Crystal record: YAgS2 (C2/m)

The starting structure is a calculated one from the Alexandria database (agm003139480).

VASP relaxed the cell in r2SCAN, with PBE PAW potentials (S, Y_sv, Ag), a 450 eV cutoff, Gaussian smearing of 0.02 eV. That geometry also served for the hybrid HSE06 (VASP). A copy was also relaxed with PBEsol (VASP) and the machine-learned potential PET-OMAD-S.

Computing times, on virtual CPUs of a shared Intel Xeon server
Method | k-points | One run
r2SCAN (VASP) | 6×4×6 | 5.9 min on 1 CPU
PBEsol (VASP) | 6×4×6 | 2.2 min on 1 CPU
LAK (VASP) | 6×4×6 | 3.1 min on 6 CPUs
TASK (VASP) | 6×4×6 | 4.4 min on 1 CPU
HSE06 (VASP) | 3×2×3 | 3.2 min on 8 CPUs
DD-RSH-CAM (VASP) | 3×2×3 | 3 min on 8 CPUs
PET-OMAD-S | n/a | under 1 s on 1 CPU
One run is the wall time to compute the 8-atom cell from scratch, at fixed geometry with those k-points, plus any analysis of its bands, orbitals and charges, which differs between methods. One run of DD-RSH-CAM (VASP) leaves out the run for its permittivity.

The formation energy's elemental references include the S8 molecule.

data_YAgS2
_symmetry_space_group_name_H-M 'C2/m'
_symmetry_Int_Tables_number 12
_cell_length_a 14.904
_cell_length_b 4.028
_cell_length_c 6.969
_cell_angle_alpha 90
_cell_angle_beta 116.63
_cell_angle_gamma 90
loop_
_atom_site_label
_atom_site_fract_x
_atom_site_fract_y
_atom_site_fract_z
S1 0.858 0 0.0185
S2 0.3617 0 0.5238
Y1 0.2494 0 0.7484
Ag1 0.0424 0 0.243

Y has 6 S at 2.74 to 2.76 Å.

Property | r2SCAN | HSE06 | PBEsol | PET-OMAD-S
Band gap (eV) | 2.41 | 3.07 | 1.95 | n/a
Formation energy (eV/atom) | −1.572 | n/a | −1.368 | −1.372
Volume per atom (Å³) | 23.37 | n/a | 22.24 | 22.38
Mean static permittivity | n/a | n/a | 13.8 | n/a
Bulk modulus (GPa) | 55 | n/a | 58 | 54
Harmonic-mean electron mass (m_e) | 0.808 | n/a | n/a | n/a

In r2SCAN the gap is direct; the valence edge is mainly S p and Ag d; the conduction edge is mainly Y d.

At 0 K, PBEsol finds no imaginary vibration at the zone centre.